Relaxed structures: RbK3Na2As2

One point defect at a time was put into RbK3Na2As2: Na-on-K antisite (next to 4 As, 3 K, 3 Na and 1 Rb); Rb vacancy; H interstitial. The perfect cell has 32 atoms. Its lattice was held, and the atoms relaxed.

RbK3Na2As2 (P3m1), relaxed in r2SCAN:
{"group": "P3m1", "cell": {"a": 5.348, "c": 10.729}, "sites": [["As", "1a", 0, 0, 0.3407], ["As", "1c", "2/3", "1/3", 0.829], ["K", "1a", 0, 0, 0.6703], ["K", "1c", "2/3", "1/3", 0.1779], ["K", "1c", "2/3", "1/3", 0.502], ["Na", "1b", "1/3", "2/3", 0.3426], ["Na", "1b", "1/3", "2/3", 0.8258], ["Rb", "1a", 0, 0, 0.9996]]}

RbK3Na2As2 (P3m1), relaxed in PBEsol:
{"group": "P3m1", "cell": {"a": 5.325, "c": 10.629}, "sites": [["As", "1a", 0, 0, 0.3404], ["As", "1b", "1/3", "2/3", 0.8299], ["K", "1a", 0, 0, 0.6698], ["K", "1b", "1/3", "2/3", 0.1774], ["K", "1b", "1/3", "2/3", 0.5025], ["Na", "1c", "2/3", "1/3", 0.3423], ["Na", "1c", "2/3", "1/3", 0.826], ["Rb", "1a", 0, 0, 0.9996]]}

RbK3Na2As2 (P3m1), relaxed in r2SCAN+D4:
{"group": "P3m1", "cell": {"a": 5.335, "c": 10.686}, "sites": [["As", "1a", 0, 0, 0.3408], ["As", "1b", "1/3", "2/3", 0.8292], ["K", "1a", 0, 0, 0.6701], ["K", "1b", "1/3", "2/3", 0.1774], ["K", "1b", "1/3", "2/3", 0.5021], ["Na", "1c", "2/3", "1/3", 0.3426], ["Na", "1c", "2/3", "1/3", 0.8259], ["Rb", "1a", 0, 0, 0.9999]]}

A neutral Na-on-K antisite (next to 4 As, 3 K, 3 Na and 1 Rb) in RbK3Na2As2 (P3m1), 32-atom cell, relaxed in r2SCAN:
{"group": "P3m1", "cell": {"a": 10.696, "c": 10.729}, "sites": [["As", "1a", 0, 0, 0.3498], ["As", "1b", "1/3", "2/3", 0.8254], ["As", "3d", 0.0002, 0.5001, 0.3397], ["As", "3d", 0.3285, 0.1642, 0.8263], ["K", "1b", "1/3", "2/3", 0.1774], ["K", "1b", "1/3", "2/3", 0.5002], ["K", "3d", 0.0009, 0.5004, 0.6668], ["K", "3d", 0.3246, 0.1623, 0.5054], ["K", "3d", 0.3363, 0.1681, 0.1811], ["Na", "1a", 0, 0, 0.685], ["Na", "1c", "2/3", "1/3", 0.349], ["Na", "1c", "2/3", "1/3", 0.8209], ["Na", "3d", 0.1648, 0.3296, 0.82], ["Na", "3d", 0.1668, 0.3336, 0.3441], ["Rb", "1a", 0, 0, 0.0039], ["Rb", "3d", 0.0019, 0.5009, 0.9966]]}

A neutral Na-on-K antisite (next to 4 As, 3 K, 3 Na and 1 Rb) in RbK3Na2As2 (P3m1), 32-atom cell, relaxed in PBEsol:
{"group": "P3m1", "cell": {"a": 10.65, "c": 10.629}, "sites": [["As", "1a", 0, 0, 0.351], ["As", "1c", "2/3", "1/3", 0.8262], ["As", "3d", 0.1647, 0.3293, 0.8278], ["As", "3d", 0.5001, 0.0002, 0.3396], ["K", "1c", "2/3", "1/3", 0.1775], ["K", "1c", "2/3", "1/3", 0.5011], ["K", "3d", 0.1624, 0.3248, 0.5063], ["K", "3d", 0.1683, 0.3366, 0.1806], ["K", "3d", 0.5003, 0.0005, 0.6665], ["Na", "1a", 0, 0, 0.6796], ["Na", "1b", "1/3", "2/3", 0.3494], ["Na", "1b", "1/3", "2/3", 0.8219], ["Na", "3d", 0.3292, 0.1646, 0.8196], ["Na", "3d", 0.3337, 0.1668, 0.3441], ["Rb", "1a", 0, 0, 0.0021], ["Rb", "3d", 0.5012, 0.0024, 0.9966]]}

A neutral Na-on-K antisite (next to 4 As, 3 K, 3 Na and 1 Rb) in RbK3Na2As2 (P3m1), 32-atom cell, relaxed in r2SCAN+D4:
{"group": "P3m1", "cell": {"a": 10.669, "c": 10.686}, "sites": [["As", "1a", 0, 0, 0.3504], ["As", "1c", "2/3", "1/3", 0.8257], ["As", "3d", 0.1643, 0.3285, 0.8266], ["As", "3d", 0.5001, 0.0002, 0.3398], ["K", "1c", "2/3", "1/3", 0.1768], ["K", "1c", "2/3", "1/3", 0.5004], ["K", "3d", 0.1626, 0.3252, 0.5055], ["K", "3d", 0.168, 0.336, 0.1805], ["K", "3d", 0.5005, 0.0009, 0.6668], ["Na", "1a", 0, 0, 0.6838], ["Na", "1b", "1/3", "2/3", 0.3487], ["Na", "1b", "1/3", "2/3", 0.8211], ["Na", "3d", 0.3296, 0.1648, 0.8199], ["Na", "3d", 0.3336, 0.1668, 0.3443], ["Rb", "1a", 0, 0, 0.004], ["Rb", "3d", 0.5009, 0.0018, 0.997]]}

A neutral Rb vacancy in RbK3Na2As2 (P3m1), 32-atom cell, spin-polarized, relaxed in r2SCAN:
{"group": "P3m1", "cell": {"a": 10.696, "c": 10.729}, "sites": [["As", "1a", 0, 0, 0.3585], ["As", "1b", "1/3", "2/3", 0.8381], ["As", "3d", 0.0033, 0.5016, 0.3391], ["As", "3d", 0.3399, 0.17, 0.8253], ["K", "1a", 0, 0, 0.6894], ["K", "1b", "1/3", "2/3", 0.1736], ["K", "1b", "1/3", "2/3", 0.5024], ["K", "3d", 0.0069, 0.5034, 0.6737], ["K", "3d", 0.2793, 0.1397, 0.1519], ["K", "3d", 0.3406, 0.1703, 0.4962], ["Na", "1c", "2/3", "1/3", 0.3169], ["Na", "1c", "2/3", "1/3", 0.8187], ["Na", "3d", 0.1582, 0.3164, 0.842], ["Na", "3d", 0.1668, 0.3337, 0.3502], ["Rb", "3d", 0.5048, 0.0097, 0.0065]]}

A neutral Rb vacancy in RbK3Na2As2 (P3m1), 32-atom cell, spin-polarized, relaxed in PBEsol:
{"group": "P3m1", "cell": {"a": 10.65, "c": 10.629}, "sites": [["As", "1a", 0, 0, 0.3592], ["As", "1c", "2/3", "1/3", 0.8392], ["As", "3d", 0.17, 0.3401, 0.8258], ["As", "3d", 0.5017, 0.0034, 0.3395], ["K", "1a", 0, 0, 0.69], ["K", "1c", "2/3", "1/3", 0.1724], ["K", "1c", "2/3", "1/3", 0.5029], ["K", "3d", 0.137, 0.274, 0.1493], ["K", "3d", 0.1707, 0.3413, 0.4961], ["K", "3d", 0.5036, 0.0071, 0.6739], ["Na", "1b", "1/3", "2/3", 0.3142], ["Na", "1b", "1/3", "2/3", 0.8172], ["Na", "3d", 0.3182, 0.1591, 0.8428], ["Na", "3d", 0.3343, 0.1671, 0.3507], ["Rb", "3d", 0.0121, 0.506, 0.0076]]}

A neutral Rb vacancy in RbK3Na2As2 (P3m1), 32-atom cell, spin-polarized, relaxed in r2SCAN+D4:
{"group": "P3m1", "cell": {"a": 10.669, "c": 10.686}, "sites": [["As", "1b", "1/3", "2/3", 0.838], ["As", "1c", "2/3", "1/3", 0.3586], ["As", "3d", 0.1682, 0.3365, 0.3392], ["As", "3d", 0.3268, 0.1634, 0.8253], ["K", "1b", "1/3", "2/3", 0.1734], ["K", "1b", "1/3", "2/3", 0.5026], ["K", "1c", "2/3", "1/3", 0.6892], ["K", "3d", 0.1701, 0.3402, 0.6733], ["K", "3d", 0.326, 0.163, 0.4964], ["K", "3d", 0.3872, 0.1936, 0.1519], ["Na", "1a", 0, 0, 0.3168], ["Na", "1a", 0, 0, 0.8186], ["Na", "3d", 0.0003, 0.5002, 0.3503], ["Na", "3d", 0.5085, 0.0169, 0.8421], ["Rb", "3d", 0.1618, 0.3236, 0.0066]]}

A neutral H interstitial in RbK3Na2As2 (P3m1), 32-atom cell, spin-polarized, relaxed in r2SCAN:
{"group": "P3m1", "cell": {"a": 10.696, "c": 10.729}, "sites": [["As", "1a", 0, 0, 0.8348], ["As", "1c", "2/3", "1/3", 0.3369], ["As", "3d", 0.1642, 0.3283, 0.3454], ["As", "3d", 0.5023, 0.0047, 0.825], ["H", "1b", "1/3", "2/3", 0.0888], ["K", "1a", 0, 0, 0.1796], ["K", "1a", 0, 0, 0.5088], ["K", "1c", "2/3", "1/3", 0.665], ["K", "3d", 0.0047, 0.5023, 0.498], ["K", "3d", 0.0191, 0.5096, 0.1691], ["K", "3d", 0.1708, 0.3416, 0.6718], ["Na", "1b", "1/3", "2/3", 0.3095], ["Na", "1b", "1/3", "2/3", 0.8682], ["Na", "3d", 0.3322, 0.1661, 0.8251], ["Na", "3d", 0.3345, 0.1672, 0.3411], ["Rb", "1c", "2/3", "1/3", 0.0033], ["Rb", "3d", 0.1699, 0.3398, 0.0049]]}

A neutral H interstitial in RbK3Na2As2 (P3m1), 32-atom cell, spin-polarized, relaxed in PBEsol:
33
Lattice="0 0 10.6291 10.6499 0 0 -5.325 9.2231 0" pbc="T T T"
Na 2.662 1.523 1.415
As 2.662 7.672 1.744
As -0.033 3.079 1.849
As 5.358 3.079 1.849
As -2.662 7.634 1.849
Na 7.987 1.516 1.856
Na 0.006 6.138 1.857
Na 5.319 6.138 1.857
K 0.072 0.027 3.492
K 5.253 0.027 3.492
K 2.662 4.514 3.492
K 7.987 4.597 3.556
K 2.662 7.671 5.213
K 0.032 3.042 5.33
K 5.293 3.042 5.33
K -2.662 7.708 5.33
Na 7.987 1.535 7.01
As 2.662 4.641 6.962
As 7.987 4.597 7.048
Na -0.01 6.129 7.011
Na 5.335 6.129 7.011
As 0.038 9.187 6.962
As 5.287 9.187 6.962
Na 2.662 1.523 7.324
K 2.662 7.672 8.728
K 0.15 2.974 8.841
K 5.175 2.974 8.841
K -2.662 7.845 8.841
H 2.662 1.523 9.683
Rb 0.049 0.014 10.579
Rb 5.276 0.014 10.579
Rb 2.662 4.541 10.578
Rb 7.987 4.597 10.594

A neutral H interstitial in RbK3Na2As2 (P3m1), 32-atom cell, spin-polarized, relaxed in r2SCAN+D4:
{"group": "P3m1", "cell": {"a": 10.669, "c": 10.686}, "sites": [["As", "1b", "1/3", "2/3", 0.835], ["As", "1c", "2/3", "1/3", 0.3369], ["As", "3d", 0.1692, 0.3384, 0.3456], ["As", "3d", 0.338, 0.169, 0.825], ["H", "1a", 0, 0, 0.0887], ["K", "1b", "1/3", "2/3", 0.1791], ["K", "1b", "1/3", "2/3", 0.5089], ["K", "1c", "2/3", "1/3", 0.6647], ["K", "3d", 0.1626, 0.3252, 0.6716], ["K", "3d", 0.3145, 0.1572, 0.1689], ["K", "3d", 0.3287, 0.1644, 0.4981], ["Na", "1a", 0, 0, 0.31], ["Na", "1a", 0, 0, 0.8675], ["Na", "3d", 0.0013, 0.5006, 0.8251], ["Na", "3d", 0.5005, 0.0011, 0.3412], ["Rb", "1c", "2/3", "1/3", 0.0034], ["Rb", "3d", 0.1634, 0.3269, 0.0052]]}
